Relaxed structures: La3Au2As4

The outermost plane of As on both faces of a (010) film of La3Au2As4 was replaced by P, Sb or Bi. The film has 36 atoms in its cell. They relaxed, at the in-plane lattice that an earlier step gave it.

A (010) film of La3Au2As4, about 8 Å thick (on the ordered crystal's own axes), relaxed in PBEsol:
36
Lattice="11.8343 -0.0002 0 -1.1756 8.7035 0 0 0 19.2634" pbc="T T F"
As 2.189 1.009 6.295
As 8.469 7.694 6.295
As 6.635 1.703 6.555
As 4.023 7 6.555
La 1.486 3.693 6.771
La 5.329 4.352 6.831
La 9.173 5.01 6.771
Au 9.148 1.432 6.889
Au 1.511 7.271 6.889
La 0 0 8.064
As 10.792 2.913 8.161
As -0.133 5.79 8.161
La 4.228 0.794 8.412
La 6.431 7.909 8.412
Au 7.124 2.505 8.934
As 3.41 3.636 8.893
As 7.249 5.068 8.893
Au 3.534 6.199 8.934
Au 10.039 1.847 10.329
Au 0.619 6.857 10.329
As 1.919 0.716 10.37
As 8.739 7.987 10.37
La 1.101 3.557 10.852
La 9.557 5.146 10.852
As 6.372 1.438 11.102
As 4.287 7.265 11.102
La 5.329 4.352 11.199
La 0 0 12.432
Au 8.016 2.92 12.375
Au 2.643 5.784 12.375
La 3.843 0.658 12.493
La 6.815 8.045 12.493
As 10.528 2.648 12.709
As 0.13 6.055 12.709
As 3.14 3.343 12.968
As 7.518 5.361 12.968

A (010) film of La3Au2As4, about 8 Å thick (on the ordered crystal's own axes), with P for the outermost As, relaxed in PBEsol:
36
Lattice="11.8343 -0.0002 0 -1.1756 8.7035 0 0 0 19.6711" pbc="T T F"
P 2.166 0.962 6.641
P 8.492 7.741 6.641
As 6.615 1.679 6.757
As 4.044 7.024 6.757
La 1.459 3.571 6.952
La 5.329 4.352 7.014
La 9.2 5.132 6.952
Au 9.131 1.379 7.061
Au 1.528 7.325 7.061
La 0 0 8.298
As 10.724 2.922 8.339
As -0.065 5.781 8.339
La 4.211 0.801 8.634
La 6.448 7.902 8.634
Au 7.112 2.487 9.132
As 3.407 3.651 9.054
As 7.251 5.053 9.054
Au 3.546 6.216 9.132
Au 10.051 1.864 10.539
Au 0.607 6.839 10.539
As 1.922 0.701 10.617
As 8.737 8.002 10.617
La 1.118 3.55 11.037
La 9.54 5.153 11.037
As 6.44 1.429 11.332
As 4.219 7.274 11.332
La 5.329 4.352 11.373
Au 8.033 2.973 12.61
Au 2.626 5.73 12.61
La 0 0 12.657
La 3.87 0.781 12.719
La 6.788 7.923 12.719
As 10.549 2.672 12.914
As 0.11 6.031 12.914
P 3.163 3.39 13.03
P 7.496 5.314 13.03

A (010) film of La3Au2As4, about 8 Å thick (on the ordered crystal's own axes), with Sb for the outermost As, relaxed in PBEsol:
36
Lattice="11.8343 -0.0002 0 -1.1756 8.7035 0 0 0 19.6711" pbc="T T F"
Sb 2.253 1.063 6.175
Sb 8.406 7.64 6.175
As 6.688 1.747 6.792
As 3.971 6.956 6.792
La 1.539 3.914 6.994
La 9.119 4.79 6.994
La 5.329 4.352 7.056
Au 9.201 1.438 7.153
Au 1.457 7.265 7.153
La 0 0 8.248
As 10.911 2.91 8.395
As -0.252 5.793 8.395
La 4.275 0.801 8.622
La 6.384 7.903 8.622
Au 7.165 2.524 9.175
As 3.403 3.621 9.153
As 7.256 5.082 9.153
Au 3.493 6.179 9.175
As 1.927 0.731 10.518
Au 9.998 1.827 10.497
Au 0.66 6.876 10.497
As 8.732 7.973 10.518
La 1.055 3.551 11.049
La 9.604 5.152 11.049
As 6.253 1.441 11.276
As 4.406 7.262 11.276
La 5.329 4.352 11.423
Au 7.962 2.913 12.518
Au 2.696 5.79 12.518
La 0 0 12.615
La 3.79 0.438 12.677
La 6.869 8.265 12.677
As 10.476 2.604 12.88
As 0.183 6.099 12.88
Sb 3.076 3.289 13.497
Sb 7.582 5.415 13.497

A (010) film of La3Au2As4, about 8 Å thick (on the ordered crystal's own axes), with Bi for the outermost As, relaxed in PBEsol:
36
Lattice="11.8343 -0.0002 0 -1.1756 8.7035 0 0 0 19.6711" pbc="T T F"
Bi 2.274 1.1 6.042
Bi 8.385 7.603 6.042
As 6.718 1.763 6.804
As 3.941 6.94 6.804
La 1.57 4.007 7.01
La 9.089 4.696 7.01
La 5.329 4.352 7.063
Au 9.23 1.435 7.204
Au 1.429 7.268 7.204
La 0 0 8.244
As 10.967 2.922 8.413
As -0.308 5.781 8.413
La 4.286 0.803 8.621
La 6.372 7.901 8.621
Au 7.176 2.531 9.192
As 3.405 3.616 9.178
As 7.254 5.088 9.178
Au 3.483 6.172 9.192
As 1.925 0.736 10.494
Au 9.988 1.82 10.479
Au 0.671 6.883 10.479
As 8.734 7.968 10.494
La 1.043 3.549 11.05
La 9.616 5.154 11.05
As 6.197 1.43 11.258
As 4.462 7.274 11.258
La 5.329 4.352 11.427
Au 7.934 2.917 12.467
Au 2.725 5.787 12.467
La 0 0 12.608
La 3.76 0.345 12.662
La 6.899 8.359 12.662
As 10.446 2.588 12.867
As 0.213 6.115 12.867
Bi 3.056 3.252 13.629
Bi 7.603 5.452 13.629
